Relaxed structures: ZnCd4S4Se

In ZnCd4S4Se, every Cd atom was replaced by Mg, Hg or Pb. Each began in the structure of ZnCd4S4Se, and the atoms and the lattice relaxed within its symmetry.

Mg4ZnS4Se (P1), relaxed in PBEsol (GPAW):
10
Lattice="4.5897 5.1637 0.0083 -6.8969 -0.0004 -0.0006 1.1544 -2.5718 6.3186" pbc="T T T"
S -2.314 0.582 0.56
Mg 1.126 3.679 1.191
S -1.169 4.129 1.886
Mg -2.248 2.033 2.528
Se 2.271 2.646 3.23
Mg 1.133 0.436 3.827
S -1.175 0.968 4.46
Zn -2.304 -0.968 5.112
S 2.369 -0.54 5.698
Mg -1.158 2.58 6.304

Mg4ZnS4Se (P1), relaxed in r2SCAN (VASP):
10
Lattice="4.6021 5.1709 0.0075 -6.913 -0.0027 -0.0012 1.1568 -2.5757 6.3265" pbc="T T T"
S -2.315 0.573 0.571
Mg 1.128 3.68 1.196
S -1.168 4.133 1.887
Mg -2.251 2.038 2.529
Se 2.282 2.639 3.223
Mg 1.134 0.439 3.829
S -1.172 0.978 4.462
Zn -2.31 -0.972 5.118
S 2.362 -0.537 5.704
Mg -1.158 2.582 6.314

ZnHg4S4Se (P1), relaxed in PBEsol (GPAW) (doubtful: two programs disagree under PBEsol):
10
Lattice="4.7348 5.3322 0.0058 -7.1196 0.0037 0.0032 1.1897 -2.6581 6.5238" pbc="T T T"
S -2.419 0.646 0.52
Hg 1.184 3.799 1.221
S -1.214 4.254 1.946
Hg -2.367 2.075 2.638
Se 2.325 2.794 3.399
Hg 1.192 0.468 3.946
S -1.247 0.922 4.616
Zn -2.379 -0.99 5.297
S 2.524 -0.576 5.866
Hg -1.209 2.668 6.482

ZnHg4S4Se (P1), relaxed in r2SCAN (VASP) (doubtful: two programs disagree under PBEsol):
10
Lattice="4.7635 5.3685 0.0098 -7.1633 0.0041 0.0015 1.1988 -2.673 6.5686" pbc="T T T"
S -2.436 0.656 0.525
Hg 1.188 3.826 1.225
S -1.224 4.281 1.961
Hg -2.385 2.082 2.67
Se 2.339 2.823 3.426
Hg 1.212 0.476 3.96
S -1.251 0.926 4.654
Zn -2.393 -0.994 5.338
S 2.544 -0.577 5.906
Hg -1.217 2.69 6.526

ZnPb4S4Se (P1), relaxed in PBEsol (GPAW):
10
Lattice="5.2715 4.7077 0.7378 -7.0083 -0.8128 -0.7112 1.514 -1.6296 8.7405" pbc="T T T"
S -2.522 0.502 0.164
S -5.897 -1.022 1.968
Pb 1.975 2.688 1.986
Pb -1.615 1.037 3.384
Se 2.929 2.957 5.239
Pb 1.782 0.209 5.448
S -0.791 1.207 6
Zn -2.003 -0.703 6.785
S 2.733 0.463 8.158
Pb -0.017 1.794 8.711

ZnPb4S4Se (P1), relaxed in r2SCAN (VASP):
10
Lattice="5.3098 4.7858 0.7642 -7.0965 -0.7843 -0.7385 1.5669 -1.6726 8.8571" pbc="T T T"
S -2.55 0.507 0.117
S -5.949 -1.041 1.981
Pb 1.946 2.807 1.972
Pb -1.652 1.135 3.483
Se 2.966 2.997 5.343
Pb 1.831 0.243 5.526
S -0.764 1.204 6.08
Zn -2.003 -0.717 6.865
S 2.805 0.413 8.276
Pb -0.046 1.868 8.825

ZnHg4S4Se (P1), held on the lattice of ZnCd4S4Se, relaxed in HSE06 (VASP):
10
Lattice="4.7553 5.3415 0.0095 -7.1402 -0.0054 -0.0006 1.1933 -2.6569 6.539" pbc="T T T"
S -2.422 0.634 0.532
Hg 1.191 3.798 1.229
S -1.21 4.257 1.952
Hg -2.366 2.076 2.642
Se 2.342 2.79 3.398
Hg 1.198 0.475 3.95
S -1.242 0.935 4.625
Zn -2.385 -0.994 5.306
S 2.518 -0.569 5.88
Hg -1.205 2.67 6.502

ZnHg4S4Se (P1), held on the lattice of ZnCd4S4Se, relaxed in PBEsol (GPAW):
10
Lattice="4.6911 5.2781 0.0085 -7.0499 0.0001 0.0002 1.1794 -2.6284 6.4561" pbc="T T T"
S -2.395 0.643 0.515
Hg 1.172 3.765 1.203
S -1.203 4.204 1.924
Hg -2.343 2.046 2.62
Se 2.301 2.773 3.365
Hg 1.19 0.463 3.902
S -1.226 0.909 4.569
Zn -2.354 -0.979 5.242
S 2.504 -0.571 5.807
Hg -1.197 2.641 6.412

ZnHg4S4Se (P1), held on the lattice of ZnCd4S4Se, relaxed in r2SCAN (VASP):
10
Lattice="4.735 5.3322 0.0104 -7.1183 0.0022 -0.0003 1.1921 -2.6546 6.5211" pbc="T T T"
S -2.421 0.653 0.523
Hg 1.178 3.803 1.21
S -1.219 4.246 1.944
Hg -2.37 2.062 2.659
Se 2.323 2.808 3.4
Hg 1.212 0.473 3.927
S -1.236 0.915 4.622
Zn -2.375 -0.988 5.3
S 2.531 -0.575 5.863
Hg -1.211 2.673 6.476
